Relaxed structures: Mg2Pb2SnS5

In Mg2Pb2SnS5, one S atom in 15 (site 1 of 5) was replaced by P, Se or I. All runs used one cell of 30 atoms, in which the atoms and the lattice relaxed.

Mg2Pb2SnS5 (R3m), relaxed in r2SCAN:
{"group": "R3m", "cell": {"a": 3.966, "c": 49.846}, "sites": [["Mg", "3a", 0, 0, 0.3993], ["Mg", "3a", 0, 0, 0.6011], ["Pb", "3a", 0, 0, 0.0003], ["Pb", "3a", 0, 0, 0.202], ["S", "3a", 0, 0, 0.0943], ["S", "3a", 0, 0, 0.2959], ["S", "3a", 0, 0, 0.4984], ["S", "3a", 0, 0, 0.7049], ["S", "3a", 0, 0, 0.9067], ["Sn", "3a", 0, 0, 0.797]]}

P substituting for S (site 1 of 5) in Mg2Pb2SnS5 (R3m), 1 in 15, relaxed in r2SCAN:
30
Lattice="0 6.8387 -0.0002 -5.9226 3.4194 -0.0004 -1.9734 1.1393 16.6746" pbc="T T T"
S -1.941 1.156 1.934
S -3.983 4.579 1.934
S -5.92 7.942 1.933
Mg -3.946 2.281 3.182
Mg -5.925 5.7 3.218
Mg -1.974 5.696 3.182
S -1.988 3.427 4.719
S -3.935 6.846 4.732
S -5.923 10.243 4.732
Pb -3.944 4.557 6.53
Pb -5.924 7.981 6.531
Pb -1.977 7.979 6.531
S -5.91 5.692 8.496
S -1.974 5.713 8.472
S -3.961 9.111 8.471
Sn -5.922 3.423 10.165
Sn -1.97 3.417 10.164
Sn -3.951 6.836 10.165
S -1.971 1.142 11.929
S -3.951 4.561 11.929
S -5.923 7.975 11.929
Mg -5.908 5.691 13.411
Mg -1.973 5.714 13.412
Mg -3.961 9.11 13.412
S -5.921 3.418 14.715
S -3.947 6.838 14.715
P -1.974 3.419 14.825
Pb -1.974 1.222 16.586
Pb -3.876 4.517 16.584
Pb -5.994 7.937 16.586

P substituting for S (site 1 of 5) in Mg2Pb2SnS5 (R3m), 1 in 15, relaxed in PBEsol:
30
Lattice="0 6.7919 -0.0002 -5.8819 3.3959 -0.0003 -1.96 1.1316 16.4572" pbc="T T T"
S -1.937 1.144 1.887
S -3.946 4.542 1.886
S -5.881 7.897 1.886
Mg -3.92 2.265 3.16
Mg -5.883 5.661 3.191
Mg -1.96 5.658 3.16
S -1.971 3.402 4.644
S -3.912 6.798 4.652
S -5.882 10.177 4.652
Pb -1.961 1.133 6.458
Pb -3.919 4.527 6.457
Pb -5.883 7.924 6.458
S -1.96 5.67 8.347
S -3.93 9.05 8.346
S -5.873 5.655 8.361
Sn -5.882 3.398 10.039
Sn -1.959 3.395 10.028
Sn -3.923 6.791 10.039
S -3.928 4.532 11.771
S -5.877 7.925 11.771
S -1.959 7.918 11.771
Mg -5.866 5.651 13.242
Mg -1.96 5.676 13.243
Mg -3.935 9.047 13.242
S -5.881 3.395 14.546
S -3.92 6.791 14.546
P -1.96 3.395 14.609
Pb -1.96 1.21 16.383
Pb -3.852 4.488 16.382
Pb -5.949 7.884 16.383

Se substituting for S (site 1 of 5) in Mg2Pb2SnS5 (R3m), 1 in 15, relaxed in r2SCAN:
30
Lattice="-0.0003 6.8901 0.0001 -5.9675 3.4453 0.0003 -1.9898 1.1488 16.6553" pbc="T T T"
Pb -2.01 3.457 0.018
Pb -3.958 6.902 0.017
Pb -5.968 10.312 0.017
S -1.971 1.159 1.894
S -3.996 4.604 1.896
S -5.968 8.018 1.894
Mg -3.979 2.297 3.29
Mg -5.967 5.742 3.283
Mg -1.99 5.742 3.29
S -1.997 3.449 4.676
S -3.97 6.895 4.675
S -5.968 10.326 4.675
Pb -3.977 4.593 6.561
Pb -5.968 8.041 6.561
Pb -1.992 8.037 6.561
S -3.976 2.298 8.392
S -5.969 5.743 8.42
S -1.989 5.739 8.392
Sn -1.987 3.444 10.122
Sn -5.969 3.45 10.126
Sn -3.983 6.889 10.126
S -1.983 1.156 11.917
S -3.979 4.594 11.917
S -5.971 8.029 11.918
Mg -5.895 5.7 13.327
Mg -1.99 5.828 13.327
Mg -4.054 9.144 13.327
S -3.977 6.892 14.738
S -5.968 10.334 14.738
Se -1.992 3.446 14.757

Se substituting for S (site 1 of 5) in Mg2Pb2SnS5 (R3m), 1 in 15, relaxed in PBEsol:
30
Lattice="-0.0001 6.8433 0.0001 -5.9266 3.4217 0.0002 -1.9759 1.1408 16.4488" pbc="T T T"
Pb -1.998 3.435 0.017
Pb -3.929 6.856 0.017
Pb -5.927 10.239 0.017
S -1.959 1.15 1.871
S -3.968 4.572 1.872
S -5.927 7.965 1.871
Mg -3.951 2.281 3.247
Mg -5.927 5.703 3.247
Mg -1.976 5.703 3.247
S -1.981 3.425 4.623
S -3.946 6.847 4.625
S -5.927 10.259 4.625
Pb -1.975 1.141 6.481
Pb -3.95 4.562 6.481
Pb -5.927 7.984 6.481
S -5.926 5.702 8.309
S -1.976 5.704 8.297
S -3.953 9.124 8.297
Sn -5.926 3.423 9.996
Sn -1.974 3.421 9.996
Sn -3.952 6.842 9.996
S -1.974 1.154 11.763
S -3.943 4.558 11.762
S -5.937 7.976 11.763
Mg -5.855 5.662 13.157
Mg -1.976 5.786 13.156
Mg -4.023 9.083 13.156
Se -1.977 3.422 14.571
S -3.951 6.844 14.562
S -5.927 10.265 14.562

I substituting for S (site 1 of 5) in Mg2Pb2SnS5 (R3m), 1 in 15, relaxed in r2SCAN:
30
Lattice="-0.1629 6.8234 0.0081 -6.1536 3.5528 0.0163 -2.0861 1.2044 17.2552" pbc="T T T"
Pb -2.391 3.623 0.159
Pb -0.256 6.54 0.274
Pb -4.012 7.139 0.282
S -4.128 4.626 2.07
S -1.992 7.862 2.084
S -6.025 7.982 2.092
Mg -4.178 2.424 3.618
Mg -6.195 5.82 3.555
Mg -2.246 5.771 3.618
S -2.129 3.472 4.797
S -4.199 6.916 4.92
S -6.309 10.366 4.928
Pb -2.089 1.214 6.834
Pb -4.171 4.651 6.856
Pb -6.307 8.12 6.851
S -2.061 5.747 8.586
S -4.228 9.1 8.594
S -6.144 5.791 8.698
Sn -4.277 6.96 10.345
Sn -6.386 10.412 10.353
Sn -2.162 3.491 10.613
S -1.815 1.174 12.081
S -6.135 7.902 12.097
S -3.992 4.548 12.376
Mg -6 5.707 13.608
Mg -2.453 6.166 13.792
Mg -4.787 9.23 13.8
S -4.388 7.062 15.065
S -6.53 10.457 15.073
I -2.173 3.498 15.302

I substituting for S (site 1 of 5) in Mg2Pb2SnS5 (R3m), 1 in 15, relaxed in PBEsol:
30
Lattice="-0.0017 6.819 -0.001 -5.908 3.411 -0.0019 -1.9653 1.1346 16.8994" pbc="T T T"
Pb -2.152 3.515 0.149
Pb -3.754 6.931 0.148
Pb -5.913 10.014 0.147
S -1.92 1.158 1.963
S -3.984 4.573 1.95
S -5.903 7.904 1.962
Mg -3.935 2.272 3.427
Mg -5.908 5.683 3.422
Mg -1.967 5.681 3.427
S -5.903 3.416 4.729
S -1.964 3.407 4.722
S -3.942 6.813 4.729
Pb -3.924 4.538 6.666
Pb -1.984 7.946 6.666
Pb -5.906 7.973 6.665
S -5.891 5.674 8.494
S -1.967 5.703 8.532
S -3.956 9.08 8.531
Sn -1.971 3.411 10.223
Sn -3.933 6.821 10.203
Sn -5.907 10.224 10.202
S -1.973 1.219 12.059
S -3.86 4.501 12.066
S -5.982 7.92 12.057
Mg -5.697 5.562 13.391
Mg -1.972 5.923 13.395
Mg -4.149 8.974 13.394
S -5.909 3.413 14.898
S -3.942 6.82 14.898
I -1.963 3.406 14.982
